Relaxed structures: YSc2Ga2N5

In YSc2Ga2N5, every Y atom was replaced by Al, La or Lu. Each began in the structure of YSc2Ga2N5, and the atoms and the lattice relaxed within its symmetry.

YSc2Ga2N5 (R-3m), relaxed in r2SCAN (our DFT code):
{"group": "R-3m", "cell": {"a": 3.193, "c": 38.023}, "sites": [["Ga", "6c", 0, 0, 0.0983], ["N", "3a", 0, 0, 0], ["N", "6c", 0, 0, 0.2043], ["N", "6c", 0, 0, 0.4008], ["Sc", "6c", 0, 0, 0.2991], ["Y", "3b", 0, 0, 0.5]]}

YSc2Ga2N5 (R-3m), relaxed in r2SCAN+D3(BJ) (our DFT code):
{"group": "R-3m", "cell": {"a": 3.182, "c": 37.88}, "sites": [["Ga", "6c", 0, 0, 0.0983], ["N", "3a", 0, 0, 0], ["N", "6c", 0, 0, 0.2044], ["N", "6c", 0, 0, 0.4008], ["Sc", "6c", 0, 0, 0.2991], ["Y", "3b", 0, 0, 0.5]]}

AlSc2Ga2N5 (R-3m), relaxed in r2SCAN (our DFT code):
{"group": "R-3m", "cell": {"a": 3.051, "c": 37.063}, "sites": [["Al", "3b", 0, 0, 0.5], ["Ga", "6c", 0, 0, 0.1028], ["N", "3a", 0, 0, 0], ["N", "6c", 0, 0, 0.1973], ["N", "6c", 0, 0, 0.4042], ["Sc", "6c", 0, 0, 0.2976]]}

AlSc2Ga2N5 (R-3m), relaxed in PBEsol (VASP):
{"group": "R-3m", "cell": {"a": 3.048, "c": 36.976}, "sites": [["Al", "3b", 0, 0, 0.5], ["Ga", "6c", 0, 0, 0.1026], ["N", "3a", 0, 0, 0], ["N", "6c", 0, 0, 0.1973], ["N", "6c", 0, 0, 0.4039], ["Sc", "6c", 0, 0, 0.2977]]}

LaSc2Ga2N5 (R-3m), unstable to distortion according to a learned potential, relaxed in PBEsol (VASP):
{"group": "R-3m", "cell": {"a": 3.231, "c": 38.609}, "sites": [["Ga", "6c", 0, 0, 0.0957], ["La", "3b", 0, 0, 0.5], ["N", "3a", 0, 0, 0], ["N", "6c", 0, 0, 0.2082], ["N", "6c", 0, 0, 0.3986], ["Sc", "6c", 0, 0, 0.3001]]}

LuSc2Ga2N5 (R-3m), relaxed in PBEsol (VASP):
{"group": "R-3m", "cell": {"a": 3.163, "c": 37.645}, "sites": [["Ga", "6c", 0, 0, 0.0991], ["Lu", "3b", 0, 0, 0.5], ["N", "3a", 0, 0, 0], ["N", "6c", 0, 0, 0.2031], ["N", "6c", 0, 0, 0.4012], ["Sc", "6c", 0, 0, 0.2989]]}

LuSc2Ga2N5 (R-3m), relaxed in r2SCAN+D3(BJ) (our DFT code):
{"group": "R-3m", "cell": {"a": 3.157, "c": 37.685}, "sites": [["Ga", "6c", 0, 0, 0.0991], ["Lu", "3b", 0, 0, 0.5], ["N", "3a", 0, 0, 0], ["N", "6c", 0, 0, 0.2032], ["N", "6c", 0, 0, 0.4014], ["Sc", "6c", 0, 0, 0.2988]]}

LaSc2Ga2N5 (R-3m), held on the lattice of YSc2Ga2N5, relaxed in r2SCAN (our DFT code):
{"group": "R-3m", "cell": {"a": 3.194, "c": 38.023}, "sites": [["Ga", "6c", 0, 0, 0.0954], ["La", "3b", 0, 0, 0.5], ["N", "3a", 0, 0, 0], ["N", "6c", 0, 0, 0.2089], ["N", "6c", 0, 0, 0.3987], ["Sc", "6c", 0, 0, 0.3001]]}

LaSc2Ga2N5 (R-3m), held on the lattice of YSc2Ga2N5, relaxed in PBEsol (VASP):
{"group": "R-3m", "cell": {"a": 3.186, "c": 37.787}, "sites": [["Ga", "6c", 0, 0, 0.0955], ["La", "3b", 0, 0, 0.5], ["N", "3a", 0, 0, 0], ["N", "6c", 0, 0, 0.2086], ["N", "6c", 0, 0, 0.3986], ["Sc", "6c", 0, 0, 0.3001]]}
